Relaxed structures: La2Rh2Pd

Films of La2Rh2Pd with (100) faces were cut to different thicknesses. Each has the bulk's composition, and bare surfaces. Indices refer to the conventional cell of the ordered crystal (P4/mbm). The in-plane lattice was held at the bulk's, and all atoms relaxed.

La2Rh2Pd (P4/mbm), relaxed in PBEsol:
{"group": "P4/mbm", "cell": {"a": 7.35, "c": 3.875}, "sites": [["La", "4g", 0.1798, 0.6798, 0], ["Pd", "2b", 0, 0, 0.5], ["Rh", "4h", 0.1323, 0.3677, 0.5]]}

The (100) surface of La2Rh2Pd (P4/mbm), 3.7 Å film, relaxed in r2SCAN:
5
Lattice="7.4479 0 0 0 3.9196 0 0 0 15.6441" pbc="T T F"
La 5.437 0 6.841
Rh 2.605 1.96 7.19
Pd 0 1.96 7.822
Rh 4.843 1.96 8.454
La 2.011 0 8.804

The (100) surface of La2Rh2Pd (P4/mbm), 3.7 Å film, relaxed in PBEsol:
5
Lattice="7.3501 0 0 0 3.8749 0 0 0 15.6441" pbc="T T F"
La 5.352 0 6.848
Rh 2.581 1.937 7.157
Pd 0 1.937 7.822
Rh 4.769 1.937 8.487
La 1.999 0 8.796

The (100) surface of La2Rh2Pd (P4/mbm), 7.4 Å film, relaxed in r2SCAN:
10
Lattice="7.4479 0 0 0 3.9196 0 0 0 19.3234" pbc="T T F"
La 5.358 0 6.691
Rh 2.639 1.96 7.022
Pd 7.43 1.96 8.027
Rh 4.795 1.96 8.481
La 2.12 0 8.788
La 5.844 0 10.536
Rh 1.071 1.96 10.842
Pd 3.706 1.96 11.297
Rh 6.363 1.96 12.301
La 1.635 0 12.632

The (100) surface of La2Rh2Pd (P4/mbm), 7.4 Å film, relaxed in PBEsol:
10
Lattice="7.3501 0 0 0 3.8749 0 0 0 19.3234" pbc="T T F"
La 5.249 0 6.724
Rh 2.644 1.937 7.028
Pd 7.33 1.937 8.015
Rh 4.731 1.937 8.58
La 2.097 0 8.806
La 5.772 0 10.518
Rh 1.056 1.937 10.743
Pd 3.655 1.937 11.308
Rh 6.319 1.937 12.295
La 1.574 0 12.599

The (100) surface of La2Rh2Pd (P4/mbm), 11.0 Å film, relaxed in r2SCAN:
15
Lattice="7.4479 0 0 0 3.9196 0 0 0 23.0026" pbc="T T F"
Rh 3.477 1.96 6.209
La 5.144 0 6.586
La 1.822 0 8.385
Pd 6.672 1.96 8.43
Rh 3.819 1.96 8.858
Rh 1.224 1.96 10.421
La 5.702 0 10.536
Pd 3.724 1.96 11.501
La 1.746 0 12.467
Rh 6.224 1.96 12.581
Rh 3.629 1.96 14.145
La 5.626 0 14.617
Pd 0.776 1.96 14.573
La 2.304 0 16.417
Rh 3.971 1.96 16.793

The (100) surface of La2Rh2Pd (P4/mbm), 11.0 Å film, relaxed in PBEsol:
15
Lattice="7.3501 0 0 0 3.8749 0 0 0 23.0026" pbc="T T F"
Rh 3.348 1.937 6.275
La 5.035 0 6.649
La 1.768 0 8.417
Pd 6.583 1.937 8.431
Rh 3.783 1.937 8.889
La 5.632 0 10.527
Rh 1.17 1.937 10.455
Pd 3.675 1.937 11.501
La 1.718 0 12.475
Rh 6.181 1.937 12.548
Rh 3.567 1.937 14.114
La 5.582 0 14.586
Pd 0.767 1.937 14.571
La 2.315 0 16.354
Rh 4.002 1.937 16.728
